Relaxed structures: Sn2Pb2SSe2Te

In Sn2Pb2SSe2Te, every Pb atom was replaced by Zn, Ge or Cd. Each began in the structure of Sn2Pb2SSe2Te, and the atoms and the lattice relaxed within its symmetry.

Sn2Pb2SSe2Te (Pmm2), relaxed in r2SCAN+SOC (our DFT code):
{"group": "Pmm2", "cell": {"a": 4.28, "b": 6.162, "c": 9.084}, "sites": [["Pb", "1a", 0, 0, 0.0053], ["Pb", "1a", 0, 0, 0.4814], ["S", "1b", 0, 0.5, 0.5261], ["Se", "1b", 0, 0.5, 0.0306], ["Se", "1c", 0.5, 0, 0.2572], ["Sn", "1d", 0.5, 0.5, 0.233], ["Sn", "1d", 0.5, 0.5, 0.711], ["Te", "1c", 0.5, 0, 0.7556]]}

Sn2Pb2SSe2Te (Pmm2), relaxed in LDA (CP2K):
{"group": "Pmm2", "cell": {"a": 4.22, "b": 6.016, "c": 8.656}, "sites": [["Pb", "1a", 0, 0, 0.0117], ["Pb", "1a", 0, 0, 0.4868], ["S", "1b", 0, 0.5, 0.5165], ["Se", "1b", 0, 0.5, 0.0178], ["Se", "1c", 0.5, 0, 0.2562], ["Sn", "1d", 0.5, 0.5, 0.2373], ["Sn", "1d", 0.5, 0.5, 0.7181], ["Te", "1c", 0.5, 0, 0.7558]]}

Zn2Sn2SSe2Te (Pmm2), unstable to distortion according to a learned potential, relaxed in PBEsol (our DFT code):
{"group": "Pmm2", "cell": {"a": 3.965, "b": 5.824, "c": 7.917}, "sites": [["S", "1b", 0, 0.5, 0.4993], ["Se", "1b", 0, 0.5, 0.0003], ["Se", "1c", 0.5, 0, 0.2545], ["Sn", "1d", 0.5, 0.5, 0.2582], ["Sn", "1d", 0.5, 0.5, 0.7389], ["Te", "1c", 0.5, 0, 0.7479], ["Zn", "1a", 0, 0, 0.0143], ["Zn", "1a", 0, 0, 0.4866]]}

Zn2Sn2SSe2Te (Pmm2), unstable to distortion according to a learned potential, relaxed in r2SCAN+SOC (our DFT code):
{"group": "Pmm2", "cell": {"a": 4.002, "b": 5.89, "c": 7.99}, "sites": [["S", "1b", 0, 0.5, 0.5001], ["Se", "1b", 0, 0.5, 0.0009], ["Se", "1c", 0.5, 0, 0.2552], ["Sn", "1d", 0.5, 0.5, 0.2583], ["Sn", "1d", 0.5, 0.5, 0.7396], ["Te", "1c", 0.5, 0, 0.7473], ["Zn", "1a", 0, 0, 0.0131], ["Zn", "1a", 0, 0, 0.4856]]}

Zn2Sn2SSe2Te (Pmm2), unstable to distortion according to a learned potential, relaxed in HSE06 (our DFT code):
{"group": "Pmm2", "cell": {"a": 3.998, "b": 5.891, "c": 8.01}, "sites": [["S", "1b", 0, 0.5, 0.5008], ["Se", "1b", 0, 0.5, 0.0007], ["Se", "1c", 0.5, 0, 0.2556], ["Sn", "1d", 0.5, 0.5, 0.2582], ["Sn", "1d", 0.5, 0.5, 0.7393], ["Te", "1c", 0.5, 0, 0.7472], ["Zn", "1a", 0, 0, 0.0127], ["Zn", "1a", 0, 0, 0.4856]]}

Sn2Ge2SSe2Te (Pmm2), unstable to distortion according to a learned potential, relaxed in PBEsol (our DFT code):
{"group": "Pmm2", "cell": {"a": 4.066, "b": 5.884, "c": 8.28}, "sites": [["Ge", "1a", 0, 0, 0.0004], ["Ge", "1a", 0, 0, 0.478], ["S", "1b", 0, 0.5, 0.5052], ["Se", "1b", 0, 0.5, 0.0053], ["Se", "1c", 0.5, 0, 0.2703], ["Sn", "1d", 0.5, 0.5, 0.2467], ["Sn", "1d", 0.5, 0.5, 0.7281], ["Te", "1c", 0.5, 0, 0.766]]}

Sn2Ge2SSe2Te (Pmm2), unstable to distortion according to a learned potential, relaxed in r2SCAN+SOC (our DFT code):
{"group": "Pmm2", "cell": {"a": 4.049, "b": 5.973, "c": 8.758}, "sites": [["Ge", "1a", 0, 0, 0.473], ["Ge", "1a", 0, 0, 0.9905], ["S", "1b", 0, 0.5, 0.5129], ["Se", "1b", 0, 0.5, 0.0144], ["Se", "1c", 0.5, 0, 0.2852], ["Sn", "1d", 0.5, 0.5, 0.2337], ["Sn", "1d", 0.5, 0.5, 0.7138], ["Te", "1c", 0.5, 0, 0.7766]]}

Sn2Ge2SSe2Te (Pmm2), unstable to distortion according to a learned potential, relaxed in HSE06 (our DFT code):
{"group": "Pmm2", "cell": {"a": 4.053, "b": 5.966, "c": 8.663}, "sites": [["Ge", "1a", 0, 0, 0.474], ["Ge", "1a", 0, 0, 0.9923], ["S", "1b", 0, 0.5, 0.5117], ["Se", "1b", 0, 0.5, 0.012], ["Se", "1c", 0.5, 0, 0.2829], ["Sn", "1d", 0.5, 0.5, 0.2355], ["Sn", "1d", 0.5, 0.5, 0.7163], ["Te", "1c", 0.5, 0, 0.7753]]}

Cd2Sn2SSe2Te (Pmm2), unstable to distortion according to a learned potential, relaxed in r2SCAN (our DFT code):
{"group": "Pmm2", "cell": {"a": 4.129, "b": 5.98, "c": 8.347}, "sites": [["Cd", "1a", 0, 0, 0.0135], ["Cd", "1a", 0, 0, 0.4871], ["S", "1b", 0, 0.5, 0.5111], ["Se", "1b", 0, 0.5, 0.0113], ["Se", "1c", 0.5, 0, 0.2552], ["Sn", "1d", 0.5, 0.5, 0.2458], ["Sn", "1d", 0.5, 0.5, 0.7255], ["Te", "1c", 0.5, 0, 0.7506]]}

Cd2Sn2SSe2Te (Pmm2), unstable to distortion according to a learned potential, relaxed in PBEsol (our DFT code):
{"group": "Pmm2", "cell": {"a": 4.085, "b": 5.914, "c": 8.189}, "sites": [["Cd", "1a", 0, 0, 0.0142], ["Cd", "1a", 0, 0, 0.4879], ["S", "1b", 0, 0.5, 0.5014], ["Se", "1b", 0, 0.5, 0.0017], ["Se", "1c", 0.5, 0, 0.254], ["Sn", "1d", 0.5, 0.5, 0.2557], ["Sn", "1d", 0.5, 0.5, 0.736], ["Te", "1c", 0.5, 0, 0.7491]]}

Cd2Sn2SSe2Te (Pmm2), unstable to distortion according to a learned potential, relaxed in r2SCAN+SOC (our DFT code):
{"group": "Pmm2", "cell": {"a": 4.127, "b": 5.98, "c": 8.354}, "sites": [["Cd", "1a", 0, 0, 0.0135], ["Cd", "1a", 0, 0, 0.4868], ["S", "1b", 0, 0.5, 0.5117], ["Se", "1b", 0, 0.5, 0.0118], ["Se", "1c", 0.5, 0, 0.2552], ["Sn", "1d", 0.5, 0.5, 0.2454], ["Sn", "1d", 0.5, 0.5, 0.725], ["Te", "1c", 0.5, 0, 0.7506]]}

Cd2Sn2SSe2Te (Pmm2), unstable to distortion according to a learned potential, relaxed in HSE06 (our DFT code):
{"group": "Pmm2", "cell": {"a": 4.128, "b": 5.983, "c": 8.34}, "sites": [["Cd", "1a", 0, 0, 0.0127], ["Cd", "1a", 0, 0, 0.4868], ["S", "1b", 0, 0.5, 0.5116], ["Se", "1b", 0, 0.5, 0.0113], ["Se", "1c", 0.5, 0, 0.2552], ["Sn", "1d", 0.5, 0.5, 0.2462], ["Sn", "1d", 0.5, 0.5, 0.726], ["Te", "1c", 0.5, 0, 0.7502]]}

Cd2Sn2SSe2Te (Pmm2), unstable to distortion according to a learned potential, relaxed in LDA (CP2K):
{"group": "Pmm2", "cell": {"a": 4.06, "b": 5.861, "c": 8.155}, "sites": [["Cd", "1a", 0, 0, 0.0142], ["Cd", "1a", 0, 0, 0.4881], ["S", "1b", 0, 0.5, 0.5044], ["Se", "1b", 0, 0.5, 0.0046], ["Se", "1c", 0.5, 0, 0.2546], ["Sn", "1d", 0.5, 0.5, 0.2515], ["Sn", "1d", 0.5, 0.5, 0.7322], ["Te", "1c", 0.5, 0, 0.7504]]}

Cd2Sn2SSe2Te (Pmm2), held on the lattice of Sn2Pb2SSe2Te, relaxed in r2SCAN (our DFT code):
{"group": "Pmm2", "cell": {"a": 4.301, "b": 6.163, "c": 9.049}, "sites": [["Cd", "1a", 0, 0, 0.4641], ["Cd", "1a", 0, 0, 0.9892], ["S", "1b", 0, 0.5, 0.5298], ["Se", "1b", 0, 0.5, 0.0364], ["Se", "1c", 0.5, 0, 0.2701], ["Sn", "1d", 0.5, 0.5, 0.2391], ["Sn", "1d", 0.5, 0.5, 0.7108], ["Te", "1c", 0.5, 0, 0.7605]]}

Cd2Sn2SSe2Te (Pmm2), held on the lattice of Sn2Pb2SSe2Te, relaxed in PBEsol (our DFT code):
{"group": "Pmm2", "cell": {"a": 4.275, "b": 6.083, "c": 8.783}, "sites": [["Cd", "1a", 0, 0, 0.0068], ["Cd", "1a", 0, 0, 0.4782], ["S", "1b", 0, 0.5, 0.5209], ["Se", "1b", 0, 0.5, 0.0256], ["Se", "1c", 0.5, 0, 0.2633], ["Sn", "1d", 0.5, 0.5, 0.2393], ["Sn", "1d", 0.5, 0.5, 0.7109], ["Te", "1c", 0.5, 0, 0.7551]]}

Cd2Sn2SSe2Te (Pmm2), held on the lattice of Sn2Pb2SSe2Te, relaxed in r2SCAN+SOC (our DFT code):
{"group": "Pmm2", "cell": {"a": 4.283, "b": 6.16, "c": 9.075}, "sites": [["Cd", "1a", 0, 0, 0.4644], ["Cd", "1a", 0, 0, 0.9906], ["S", "1b", 0, 0.5, 0.5299], ["Se", "1b", 0, 0.5, 0.0364], ["Se", "1c", 0.5, 0, 0.2696], ["Sn", "1d", 0.5, 0.5, 0.239], ["Sn", "1d", 0.5, 0.5, 0.7104], ["Te", "1c", 0.5, 0, 0.7596]]}

Cd2Sn2SSe2Te (Pmm2), held on the lattice of Sn2Pb2SSe2Te, relaxed in HSE06 (our DFT code):
{"group": "Pmm2", "cell": {"a": 4.297, "b": 6.158, "c": 9.02}, "sites": [["Cd", "1a", 0, 0, 0.4603], ["Cd", "1a", 0, 0, 0.9809], ["S", "1b", 0, 0.5, 0.5316], ["Se", "1b", 0, 0.5, 0.0371], ["Se", "1c", 0.5, 0, 0.2738], ["Sn", "1d", 0.5, 0.5, 0.2414], ["Sn", "1d", 0.5, 0.5, 0.7138], ["Te", "1c", 0.5, 0, 0.7611]]}
